Relaxed structures: AgCuGeSe3

Films of AgCuGeSe3 with (010) faces were cut to different thicknesses. Each has the bulk's composition, and bare surfaces. Indices refer to the conventional cell of the ordered crystal (Cc). The in-plane lattice was held at the bulk's, and all atoms relaxed.

AgCuGeSe3 (Cc), relaxed in r2SCAN:
{"group": "Cc", "cell": {"a": 7.029, "b": 12.169, "c": 7.082, "beta": 111.37}, "sites": [["Ag", "4a", 0.4985, 0.2494, 0.5024], ["Cu", "4a", 0.4962, 0.4151, 0.9884], ["Ge", "4a", 0.0204, 0.417, 0.5173], ["Se", "4a", 0.3685, 0.0724, 0.637], ["Se", "4a", 0.3806, 0.4305, 0.6273], ["Se", "4a", 0.4012, 0.2475, 0.1053]]}

AgCuGeSe3 (Cc), relaxed in PBEsol:
{"group": "Cc", "cell": {"a": 6.97, "b": 12.045, "c": 7.036, "beta": 111.34}, "sites": [["Ag", "4a", 0.0007, 0.2527, 0.0024], ["Cu", "4a", 0.4951, 0.417, 0.9879], ["Ge", "4a", 0.0193, 0.4156, 0.5165], ["Se", "4a", 0.3658, 0.0742, 0.6336], ["Se", "4a", 0.3851, 0.4278, 0.6279], ["Se", "4a", 0.3995, 0.2511, 0.1093]]}

The (010) surface of AgCuGeSe3 (Cc), 6.0 Å film, relaxed in r2SCAN:
12
Lattice="7.0823 -0.0028 0 -2.5566 6.5471 0 0 0 17.2824" pbc="T T F"
Se 5.649 0.888 6.256
Se 0.913 4.035 6.374
Ge -0.966 2.951 7.263
Cu 1.338 6.184 7.35
Ag 6.841 0.327 8.534
Se 4.634 4.161 8.578
Se 2.371 0.889 8.704
Ag 2.021 3.602 8.748
Cu -0.925 2.912 9.932
Ge 1.297 6.223 10.019
Se 5.732 0.76 10.908
Se 0.83 4.163 11.027

The (010) surface of AgCuGeSe3 (Cc), 6.0 Å film, relaxed in PBEsol:
12
Lattice="7.0365 0.0013 0 -2.5363 6.4909 0 0 0 17.2824" pbc="T T F"
Se 5.611 0.857 6.265
Se 0.934 3.993 6.409
Ge -0.959 2.914 7.318
Cu 1.344 6.131 7.358
Ag 6.789 0.345 8.523
Se 4.582 4.162 8.625
Se 2.332 0.916 8.657
Ag 2.002 3.59 8.759
Cu -0.906 2.885 9.924
Ge 1.291 6.16 9.965
Se 5.721 0.749 10.873
Se 0.824 4.101 11.017

The (010) surface of AgCuGeSe3 (Cc), 12.1 Å film, relaxed in r2SCAN:
24
Lattice="7.0823 -0.0028 0 -2.5566 6.5471 0 0 0 23.308" pbc="T T F"
Se 0.904 4.076 6.178
Se 5.762 0.817 6.251
Ge -0.945 2.969 7.064
Cu 1.359 6.173 7.159
Ag 7.044 0.078 8.41
Ag 2.105 3.483 8.422
Se 4.733 3.961 8.611
Se 2.506 0.77 8.698
Se 5.719 0.876 10.711
Cu -1.279 3.324 10.683
Ge 0.83 6.466 10.684
Se 0.996 4.104 10.756
Se 2.178 0.877 12.597
Cu 2.262 3.323 12.625
Se 4.537 4.103 12.552
Ge 4.372 6.465 12.624
Se 6.048 0.768 14.61
Se 1.192 3.962 14.697
Ag 3.503 0.08 14.898
Ag 5.646 3.481 14.886
Cu -2.182 6.175 16.149
Ge 2.596 2.968 16.244
Se 2.221 0.819 17.057
Se 4.445 4.075 17.13

The (010) surface of AgCuGeSe3 (Cc), 12.1 Å film, relaxed in PBEsol:
24
Lattice="7.0365 0.0013 0 -2.5363 6.4909 0 0 0 23.308" pbc="T T F"
Se 0.919 3.993 6.246
Se 5.688 0.749 6.324
Ge -0.929 2.889 7.183
Cu 1.325 6.068 7.228
Ag -0.009 0.16 8.444
Ag 2.114 3.485 8.463
Se 2.485 0.809 8.696
Se 4.68 3.996 8.665
Se 5.692 0.891 10.686
Cu -1.269 3.306 10.676
Ge 0.83 6.418 10.689
Se 0.999 4.04 10.754
Se 2.174 0.89 12.622
Cu 2.249 3.307 12.632
Se 4.517 4.041 12.554
Ge 4.348 6.418 12.619
Se 6.003 0.809 14.612
Se 1.162 3.995 14.643
Ag 5.633 3.485 14.845
Ag 3.509 0.161 14.864
Ge 2.59 2.889 16.125
Cu -2.193 6.068 16.08
Se 2.17 0.749 16.984
Se 4.438 3.993 17.062

The (010) surface of AgCuGeSe3 (Cc), 18.1 Å film, relaxed in r2SCAN:
36
Lattice="7.0823 -0.0028 0 -2.5566 6.5471 0 0 0 29.3336" pbc="T T F"
Se 5.808 0.796 6.229
Se 0.947 4.051 6.161
Ge -0.913 2.953 7.037
Cu 1.399 6.157 7.122
Ag 7.044 0.063 8.421
Ag 2.108 3.445 8.426
Se 2.525 0.74 8.649
Se 4.745 3.942 8.567
Cu -1.253 3.321 10.622
Ge 0.854 6.46 10.639
Se 5.739 0.869 10.712
Se 1.017 4.099 10.758
Se 2.185 0.896 12.53
Se 4.544 4.087 12.486
Cu 2.277 3.332 12.645
Ge 4.404 6.444 12.624
Se 6.042 0.679 14.628
Ag 3.488 0.038 14.667
Ag 5.751 3.31 14.667
Se 1.223 3.954 14.705
Cu 0.014 0.06 16.689
Ge 2.141 3.171 16.71
Se 2.281 0.815 16.848
Se 4.448 4.168 16.803
Se 5.836 0.824 18.575
Se 0.92 4.144 18.621
Cu 3.567 0.046 18.712
Ge 5.673 3.185 18.695
Se 4.788 4.013 20.685
Se 2.482 0.669 20.767
Ag 6.927 0.17 20.908
Ag 2.225 3.338 20.912
Cu -0.863 2.884 22.211
Ge 1.35 6.225 22.297
Se 0.989 4.071 23.105
Se 5.767 0.776 23.172

The (010) surface of AgCuGeSe3 (Cc), 18.1 Å film, relaxed in PBEsol:
36
Lattice="7.0365 0.0013 0 -2.5363 6.4909 0 0 0 29.3336" pbc="T T F"
Se 5.747 0.739 6.333
Se 0.959 3.985 6.255
Ge -0.895 2.885 7.187
Cu 1.376 6.065 7.22
Ag -0.017 0.126 8.492
Ag 2.103 3.437 8.491
Se 2.497 0.775 8.674
Se 4.683 3.966 8.656
Se 5.723 0.883 10.724
Cu -1.25 3.299 10.653
Ge 0.858 6.417 10.668
Se 1.012 4.04 10.781
Se 4.531 4.028 12.53
Se 2.195 0.913 12.58
Cu 2.275 3.317 12.648
Ge 4.388 6.401 12.655
Ag 3.462 0.01 14.651
Se 5.967 0.677 14.67
Ag 5.713 3.256 14.683
Se 1.18 3.921 14.664
Cu 0.025 0.07 16.686
Ge 2.138 3.155 16.679
Se 2.281 0.782 16.803
Se 4.445 4.159 16.753
Se 5.798 0.796 18.553
Se 0.936 4.127 18.609
Cu 3.537 0.054 18.68
Ge 5.644 3.173 18.665
Se 2.433 0.72 20.677
Se 4.747 4.021 20.66
Ag 6.89 0.192 20.842
Ag 2.234 3.372 20.842
Cu -0.874 2.819 22.114
Ge 1.355 6.131 22.147
Se 0.96 3.984 23.001
Se 5.745 0.74 23.078
